Relaxed structures: Rb2PuCl6

The amount of Bi in Rb2PuCl6 was varied, by putting it in place of one Pu atom in cells of 54 and 36 atoms. In each cell the atoms and the lattice relaxed.

Bi substituting for Pu in Rb2PuCl6 (P-3m1), 16.7% Bi, spin-polarized, relaxed in PBEsol:
{"group": "P-31m", "cell": {"a": 12.544, "c": 11.787}, "sites": [["Bi", "1a", 0, 0, 0], ["Cl", "6k", 0, 0.1705, 0.6188], ["Cl", "6k", 0, 0.1807, 0.1239], ["Cl", "12l", 0.1639, 0.4972, 0.62], ["Cl", "12l", 0.1643, 0.4997, 0.1209], ["Pu", "1b", 0, 0, 0.5], ["Pu", "2c", "1/3", "2/3", 0], ["Pu", "2d", "1/3", "2/3", 0.5], ["Rb", "6k", 0, 0.3186, 0.8794], ["Rb", "6k", 0, 0.3303, 0.3671]]}

Bi substituting for Pu in Rb2PuCl6 (P-3m1), 25% Bi, spin-polarized, relaxed in PBEsol:
{"group": "C2/m", "cell": {"a": 11.768, "b": 14.478, "c": 13.835, "beta": 114.7}, "sites": [["Bi", "2a", 0, 0, 0], ["Cl", "4i", 0.0349, 0, 0.8191], ["Cl", "4i", 0.036, 0.5, 0.8311], ["Cl", "8j", 0.0881, 0.3761, 0.416], ["Cl", "8j", 0.0892, 0.123, 0.4179], ["Cl", "8j", 0.1614, 0.3744, 0.0857], ["Cl", "8j", 0.1682, 0.1358, 0.0906], ["Cl", "8j", 0.2117, 0.2483, 0.6675], ["Pu", "2b", 0, 0.5, 0], ["Pu", "4f", 0.25, 0.25, 0.5], ["Rb", "4i", 0.2062, 0, 0.6711], ["Rb", "4i", 0.2203, 0.5, 0.6851], ["Rb", "8j", 0.0494, 0.2406, 0.8443]]}
